Relaxed structures: HgS

In strained HgS, one S atom in 16 (site 1 of 2) was replaced by As or Bi. All runs used one cell of 32 atoms, in which the atoms and the lattice normal to the strained plane relaxed.

HgS (P63mc), under +0.75% of biaxial strain in the (0001) plane, relaxed in PBEsol (VASP):
{"group": "P6_3mc", "cell": {"a": 4.196, "c": 13.505}, "sites": [["Hg", "2a", 0, 0, 0.0011], ["Hg", "2b", "1/3", "2/3", 0.7512], ["S", "2a", 0, 0, 0.3115], ["S", "2b", "1/3", "2/3", 0.5613]]}

As substituting for S (site 1 of 2) in HgS (P63mc), under +0.75% of biaxial strain in the (0001) plane, 1 in 16, relaxed in PBEsol (VASP):
{"group": "P3m1", "cell": {"a": 8.393, "c": 13.586}, "sites": [["As", "1a", 0, 0, 0.9391], ["Hg", "1a", 0, 0, 0.7528], ["Hg", "1b", "1/3", "2/3", 0.2539], ["Hg", "1c", "2/3", "1/3", 0.504], ["Hg", "1c", "2/3", "1/3", 0.9931], ["Hg", "3d", 0.0054, 0.5027, 0.7481], ["Hg", "3d", 0.1655, 0.3311, 0.4971], ["Hg", "3d", 0.1658, 0.3316, 0.0022], ["Hg", "3d", 0.3358, 0.1679, 0.2484], ["S", "1b", "1/3", "2/3", 0.4404], ["S", "1c", "2/3", "1/3", 0.184], ["S", "1c", "2/3", "1/3", 0.6914], ["S", "3d", 0.0029, 0.5014, 0.9381], ["S", "3d", 0.1665, 0.3331, 0.6848], ["S", "3d", 0.1681, 0.3362, 0.1909], ["S", "3d", 0.3357, 0.1678, 0.4374]]}

Bi substituting for S (site 1 of 2) in HgS (P63mc), under +0.75% of biaxial strain in the (0001) plane, 1 in 16, spin-polarized, relaxed in PBEsol (VASP):
{"group": "P3m1", "cell": {"a": 8.393, "c": 13.787}, "sites": [["Bi", "1a", 0, 0, 0.9325], ["Hg", "1a", 0, 0, 0.7323], ["Hg", "1b", "1/3", "2/3", 0.2599], ["Hg", "1c", "2/3", "1/3", 0.5062], ["Hg", "1c", "2/3", "1/3", 0.9943], ["Hg", "3d", 0.0052, 0.5026, 0.7475], ["Hg", "3d", 0.1652, 0.3305, 0.4949], ["Hg", "3d", 0.1766, 0.3531, 0.0118], ["Hg", "3d", 0.3387, 0.1694, 0.2504], ["S", "1b", "1/3", "2/3", 0.4419], ["S", "1c", "2/3", "1/3", 0.1826], ["S", "1c", "2/3", "1/3", 0.6911], ["S", "3d", 0.0013, 0.5006, 0.9359], ["S", "3d", 0.1688, 0.3376, 0.1953], ["S", "3d", 0.1695, 0.339, 0.6803], ["S", "3d", 0.337, 0.1685, 0.4368]]}
